Relaxed structures: Mg3ZnO4

The Mg and Zn atoms of Mg3ZnO4 were arranged in different patterns on the sites that they share. All patterns used one cell of 16 atoms with 8 of these sites, and the atoms and the lattice relaxed.

Mg3ZnO4 (P-3m1), P-3m1 order with 50% unlike pairs, relaxed in PBE (VASP):
{"group": "P-3m1", "cell": {"a": 3.515, "c": 17.131}, "sites": [["Mg", "2d", "1/3", "2/3", 0.4385], ["Mg", "2d", "1/3", "2/3", 0.6866], ["Mg", "2d", "1/3", "2/3", 0.9367], ["O", "2d", "1/3", "2/3", 0.061], ["O", "2d", "1/3", "2/3", 0.3153], ["O", "2d", "1/3", "2/3", 0.562], ["O", "2d", "1/3", "2/3", 0.8117], ["Zn", "2d", "1/3", "2/3", 0.1882]]}

Mg3ZnO4 (P-3m1), P-3m1 order with 25% unlike pairs, relaxed in PBE (VASP):
{"group": "P-3m1", "cell": {"a": 3.51, "c": 17.185}, "sites": [["Mg", "2d", "1/3", "2/3", 0.1847], ["Mg", "2d", "1/3", "2/3", 0.6907], ["Mg", "2d", "1/3", "2/3", 0.9383], ["O", "2d", "1/3", "2/3", 0.0616], ["O", "2d", "1/3", "2/3", 0.3077], ["O", "2d", "1/3", "2/3", 0.5656], ["O", "2d", "1/3", "2/3", 0.815], ["Zn", "2d", "1/3", "2/3", 0.4355]]}
